Relaxed structures: WMoCuAl9

One point defect at a time was put into WMoCuAl9: Al vacancy (site 1 of 4); Cu-on-Al antisite (site 1 of 4); Mo-on-Al antisite (site 2 of 4). The perfect cell has 36 atoms. Its lattice was held, and the atoms relaxed.

WMoCuAl9 (P312), relaxed in PBEsol:
{"group": "P312", "cell": {"a": 4.866, "c": 8.7}, "sites": [["Al", "1c", "1/3", "2/3", 0], ["Al", "1d", "1/3", "2/3", 0.5], ["Al", "1f", "2/3", "1/3", 0.5], ["Al", "6l", 0.0002, 0.3246, 0.2434], ["Cu", "1a", 0, 0, 0], ["Mo", "1e", "2/3", "1/3", 0], ["W", "1b", 0, 0, 0.5]]}

WMoCuAl9 (P312), relaxed in r2SCAN+SOC:
{"group": "P312", "cell": {"a": 4.862, "c": 8.71}, "sites": [["Al", "1c", "1/3", "2/3", 0], ["Al", "1d", "1/3", "2/3", 0.5], ["Al", "1f", "2/3", "1/3", 0.5], ["Al", "6l", 0.0013, 0.3256, 0.2436], ["Cu", "1a", 0, 0, 0], ["Mo", "1e", "2/3", "1/3", 0], ["W", "1b", 0, 0, 0.5]]}

A neutral Al vacancy (site 1 of 4) in WMoCuAl9 (P312), 36-atom cell, relaxed in r2SCAN:
35
Lattice="-7.2937 4.211 0 -7.2937 -4.211 0 4.8624 0 8.7106" pbc="T T T"
Cu -9.76 0.018 0.036
Cu -4.882 -0.013 0.005
Mo -7.222 1.323 0
Mo -2.567 1.323 0.071
Al -8.122 -2.861 2.117
Al -5.751 -1.316 2.078
Al -3.294 -0.06 2.128
Al -8.161 0.009 2.129
Al -13.002 0.079 2.148
Al -10.537 1.379 2.14
Al -5.609 1.425 2.122
Al -8.057 2.839 2.133
Al -10.52 -1.375 2.154
Al -7.302 -1.389 4.348
W -4.889 0.049 4.282
Al -7.278 1.411 4.348
Al -4.864 -2.705 4.414
Al -2.482 -1.392 4.409
W -9.733 0.025 4.368
W 0.004 0.01 4.36
Al -2.441 1.381 4.36
Al -4.826 2.842 4.387
Al -1.548 -2.895 6.561
Al 0.888 -1.367 6.564
Al -6.334 -0.054 6.57
Al -1.492 -0.068 6.602
Al 3.294 0.116 6.604
Al -3.995 1.121 6.594
Al 0.789 1.414 6.577
Al -1.679 2.811 6.581
Al -2.703 -1.458 8.59
Cu -2.433 -4.194 8.696
Mo 0.015 -2.702 8.696
Al -7.307 -1.299 8.707
Al -4.744 2.727 8.679

A neutral Al vacancy (site 1 of 4) in WMoCuAl9 (P312), 36-atom cell, relaxed in PBEsol:
35
Lattice="-7.2986 4.2139 0 -7.2986 -4.2139 0 4.8657 0 8.7004" pbc="T T T"
Cu -9.795 0.002 0.045
Cu -4.876 -0.004 0.008
Mo -7.218 1.309 0.003
Mo -2.583 1.317 0.074
Al -8.131 -2.868 2.102
Al -5.769 -1.302 2.061
Al -3.298 -0.071 2.128
Al -8.175 0.014 2.121
Al -13.014 0.094 2.143
Al -10.547 1.377 2.133
Al -5.607 1.428 2.122
Al -8.054 2.84 2.129
Al -10.523 -1.377 2.152
Al -7.315 -1.383 4.341
W -4.895 0.051 4.275
Al -7.281 1.418 4.343
Al -4.871 -2.696 4.398
Al -2.495 -1.39 4.433
W -9.74 0.028 4.366
W 0.008 0.015 4.357
Al -2.438 1.382 4.356
Al -4.816 2.846 4.397
Al -1.531 -2.905 6.559
Al 0.904 -1.36 6.561
Al -1.456 -0.078 6.604
Al -6.338 -0.047 6.568
Al 3.301 0.182 6.599
Al -3.961 1.014 6.599
Al 0.802 1.431 6.565
Al -1.716 2.808 6.58
Al -2.761 -1.457 8.534
Al -4.722 2.711 8.648
Cu -2.435 -4.196 8.688
Mo 0.013 -2.684 8.685
Al -7.324 -1.295 8.696

A neutral Cu-on-Al antisite (site 1 of 4) in WMoCuAl9 (P312), 36-atom cell, relaxed in r2SCAN:
36
Lattice="-7.2937 4.211 0 -7.2937 -4.211 0 4.8624 0 8.7106" pbc="T T T"
Al -12.188 -1.372 0.005
Cu -9.68 -0.004 0.003
Mo -7.273 1.393 0.007
Mo -2.516 1.391 0.049
Al -8.106 -2.847 2.122
Al -10.538 -1.355 2.134
Al -5.693 -1.362 2.108
Al -13.002 0.031 2.143
Al -8.139 -0.003 2.128
Al -3.295 -0.02 2.127
Al -10.511 1.382 2.136
Al -5.641 1.385 2.119
Al -8.07 2.842 2.139
W -9.729 0.007 4.345
W -4.878 0.042 4.306
Al -4.862 -2.736 4.402
Al -7.301 -1.391 4.356
Al -2.455 -1.388 4.378
W 0.004 0.016 4.361
Al -7.286 1.403 4.368
Al -2.437 1.42 4.352
Al -4.857 2.832 4.373
Cu -3.972 -1.426 6.52
Al -1.616 -2.861 6.577
Al 0.811 -1.37 6.584
Al -6.341 -0.081 6.595
Al -1.599 -0.018 6.571
Al 3.283 0.061 6.603
Al -4.055 1.288 6.583
Al 0.79 1.387 6.592
Al -1.659 2.846 6.582
Cu -2.431 -4.2 8.71
Al -2.523 -1.445 8.662
Cu -0.069 -0.06 8.699
Mo -7.261 1.403 8.705
Al -4.815 2.809 8.701

A neutral Cu-on-Al antisite (site 1 of 4) in WMoCuAl9 (P312), 36-atom cell, relaxed in PBEsol:
36
Lattice="-7.2986 4.2139 0 -7.2986 -4.2139 0 4.8657 0 8.7004" pbc="T T T"
Al -12.193 -1.38 0.005
Cu -14.587 0.004 -0.001
Cu -9.701 -0.02 0.003
Mo -7.288 1.395 0.008
Mo -2.504 1.384 0.048
Al -8.109 -2.856 2.116
Al -10.536 -1.362 2.129
Al -5.693 -1.36 2.097
Al -13.01 0.037 2.139
Al -8.151 0.003 2.123
Al -3.304 -0.013 2.119
Al -10.523 1.374 2.127
Al -5.654 1.381 2.115
Al -8.071 2.846 2.134
W -9.736 0.006 4.342
W -4.882 0.044 4.3
Al -2.437 1.42 4.347
Al -4.863 -2.734 4.395
Al -7.307 -1.391 4.351
Al -2.459 -1.386 4.378
W 0.005 0.017 4.358
Al -7.292 1.406 4.364
Al -4.858 2.834 4.374
Cu -3.993 -1.425 6.511
Al -1.613 -2.867 6.574
Al 0.805 -1.367 6.584
Al -6.344 -0.075 6.59
Al -1.588 -0.007 6.571
Al 3.292 0.075 6.598
Al -4.051 1.264 6.579
Al 0.808 1.388 6.586
Al -1.669 2.845 6.579
Al -2.537 -1.439 8.644
Cu -0.064 -0.038 8.69
Mo -7.27 1.408 8.695
Al -4.82 2.804 8.687

A neutral Mo-on-Al antisite (site 2 of 4) in WMoCuAl9 (P312), 36-atom cell, relaxed in r2SCAN:
{"group": "R32", "cell": {"a": 8.422, "c": 26.132}, "sites": [["Al", "3a", 0, 0, 0], ["Al", "6c", 0, 0, 0.1666], ["Al", "6c", 0, 0, 0.3323], ["Al", "9e", 0, 0.3366, 0.5], ["Al", "18f", 0.1054, 0.8816, 0.2529], ["Al", "18f", 0.1072, 0.8836, 0.9192], ["Al", "18f", 0.1077, 0.5571, 0.2529], ["Cu", "9d", 0, 0.6709, 0], ["Mo", "3b", 0, 0, 0.5], ["Mo", "9d", 0, 0.3363, 0], ["W", "9e", 0, 0.6698, 0.5]]}

A neutral Mo-on-Al antisite (site 2 of 4) in WMoCuAl9 (P312), 36-atom cell, relaxed in PBEsol:
{"group": "R32", "cell": {"a": 8.428, "c": 26.101}, "sites": [["Al", "3b", 0, 0, 0.5], ["Al", "6c", 0, 0, 0.1675], ["Al", "6c", 0, 0, 0.3333], ["Al", "9d", 0, 0.3357, 0], ["Al", "18f", 0.1058, 0.8814, 0.7531], ["Al", "18f", 0.1072, 0.5566, 0.7527], ["Al", "18f", 0.1075, 0.8831, 0.4193], ["Cu", "9e", 0, 0.6702, 0.5], ["Mo", "3a", 0, 0, 0], ["Mo", "9e", 0, 0.3358, 0.5], ["W", "9d", 0, 0.6696, 0]]}

A neutral Mo-on-Al antisite (site 2 of 4) in WMoCuAl9 (P312), 36-atom cell, relaxed in r2SCAN+SOC:
{"group": "R32", "cell": {"a": 8.421, "c": 26.13}, "sites": [["Al", "3b", 0, 0, 0.5], ["Al", "6c", 0, 0, 0.1677], ["Al", "6c", 0, 0, 0.3334], ["Al", "9d", 0, 0.3364, 0], ["Al", "18f", 0.1054, 0.8816, 0.7529], ["Al", "18f", 0.1073, 0.8837, 0.4192], ["Al", "18f", 0.1076, 0.5571, 0.7529], ["Cu", "9e", 0, 0.6711, 0.5], ["Mo", "3a", 0, 0, 0], ["Mo", "9e", 0, 0.3365, 0.5], ["W", "9d", 0, 0.6696, 0]]}
